Crystal record: Ta2Nb5Co6 (R-3m)

The starting structure is a calculated one, made by putting other elements into a structure from the Materials Project or the Crystallography Open Database and relaxing it with the learned potential PET-OMat.

r2SCAN: meta-GGA DFT (our DFT code), gave the structure
HSE06: hybrid DFT (our DFT code), at the r2SCAN geometry
PBEsol: plane-wave DFT (our DFT code), relaxed for itself

Computing times, on virtual CPUs of a shared AMD EPYC server
Method | k-points | One run
r2SCAN (our DFT code) | 7×7×7 | 93 s on 1 CPU
r2SCAN (VASP) | 7×7×7 | not given
PBEsol (our DFT code) | 7×7×7 | 54 s on 1 CPU
r2SCAN (our DFT code, second run) | 7×7×7 | 1.9 min on 2 CPUs
HSE06 (our DFT code) | 7×7×7 | 1.9 min on 16 CPUs
One run is the wall time to compute the 13-atom cell from scratch, at fixed geometry with those k-points, plus any analysis of its bands, orbitals and charges, which differs between methods.

The properties listed below are for a state with no moment on Co. HSE06 tends to make a metal's bands too wide and its moments too large, so a GGA is often nearer to measurement. The density of states is a broadened average over interpolated bands, and can be 20% or more from the value at the Fermi level itself.

The crystal is trigonal (R-3m). Its primitive cell in fractional coordinates:
a, b, c = 4.934, 4.934, 9.146 Å; α, β, γ = 105.65°, 90°, 120°
Co 0.5804 0.6723 0.7643
Co 0.4196 0.3277 0.2357
Co 0.092 0.1839 0.7643
Co 0.908 0.8161 0.2357
Co 0.092 0.6723 0.7643
Co 0.908 0.3277 0.2357
Nb 0 0 0
Nb 0.8338 0.6677 0.5015
Nb 0.1662 0.3323 0.4985
Nb 0.6541 0.3082 0.9623
Nb 0.3459 0.6918 0.0377
Ta 0.5509 0.1018 0.6527
Ta 0.4491 0.8982 0.3473

Formation energy (eV/atom): r2SCAN gives −0.106, PBEsol gives −0.236
Volume per atom (Å³): r2SCAN gives 14.09, PBEsol gives 13.85
Bulk modulus (GPa): PBEsol gives 237
Density of states within 0.4 eV of E_F (states/eV per atom): r2SCAN gives 1.01, HSE06 gives 0.71, PBEsol gives 1.08

It has no band gap in r2SCAN, and the states at the Fermi level are mainly Co d and Nb d. It has none in HSE06 either.

At 0 K, PBEsol finds no imaginary vibration at the zone centre.